Relaxed structures: Ga4Te2SeS

In Ga4Te2SeS, one Ga atom in 16 (site 1 of 4) was replaced by Zn or Ge. All runs used one cell of 32 atoms, in which the atoms and the lattice relaxed.

Ga4Te2SeS (P3m1), relaxed in PBE+D3(BJ) (GPAW):
{"group": "P3m1", "cell": {"a": 3.901, "c": 16.241}, "sites": [["Ga", "1a", 0, 0, 0.1765], ["Ga", "1a", 0, 0, 0.327], ["Ga", "1c", "2/3", "1/3", 0.6823], ["Ga", "1c", "2/3", "1/3", 0.8332], ["S", "1a", 0, 0, 0.8919], ["Se", "1c", "2/3", "1/3", 0.3969], ["Te", "1a", 0, 0, 0.599], ["Te", "1c", "2/3", "1/3", 0.0931]]}

Zn substituting for Ga (site 1 of 4) in Ga4Te2SeS (P3m1), 1 in 16, spin-polarized, relaxed in PBE+D3(BJ) (GPAW):
{"group": "P3m1", "cell": {"a": 7.808, "c": 15.956}, "sites": [["Ga", "1a", 0, 0, 0.3097], ["Ga", "1c", "2/3", "1/3", 0.6726], ["Ga", "1c", "2/3", "1/3", 0.8264], ["Ga", "3d", 0.0037, 0.5018, 0.3188], ["Ga", "3d", 0.0065, 0.5033, 0.1646], ["Ga", "3d", 0.1669, 0.3339, 0.8267], ["Ga", "3d", 0.167, 0.3339, 0.6732], ["S", "1c", "2/3", "1/3", 0.1089], ["S", "3d", 0.1692, 0.3383, 0.1057], ["Se", "1a", 0, 0, 0.603], ["Se", "3d", 0.0003, 0.5002, 0.6021], ["Te", "1a", 0, 0, 0.9106], ["Te", "1c", "2/3", "1/3", 0.4004], ["Te", "3d", 0.1643, 0.3285, 0.4021], ["Te", "3d", 0.5002, 0.0003, 0.9111], ["Zn", "1a", 0, 0, 0.1562]]}

Ge substituting for Ga (site 1 of 4) in Ga4Te2SeS (P3m1), 1 in 16, spin-polarized, relaxed in PBE+D3(BJ) (GPAW):
{"group": "P3m1", "cell": {"a": 7.838, "c": 16.165}, "sites": [["Ga", "1a", 0, 0, 0.316], ["Ga", "1c", "2/3", "1/3", 0.6728], ["Ga", "1c", "2/3", "1/3", 0.8242], ["Ga", "3d", 0.0005, 0.5003, 0.1676], ["Ga", "3d", 0.1666, 0.3332, 0.6732], ["Ga", "3d", 0.1668, 0.3336, 0.8246], ["Ga", "3d", 0.501, 0.002, 0.3187], ["Ge", "1a", 0, 0, 0.1566], ["S", "1c", "2/3", "1/3", 0.108], ["S", "3d", 0.1743, 0.3486, 0.1067], ["Se", "1a", 0, 0, 0.6035], ["Se", "3d", 0.0005, 0.5003, 0.6034], ["Te", "1a", 0, 0, 0.9079], ["Te", "1c", "2/3", "1/3", 0.4031], ["Te", "3d", 0.1664, 0.3328, 0.4008], ["Te", "3d", 0.5002, 0.0003, 0.9077]]}
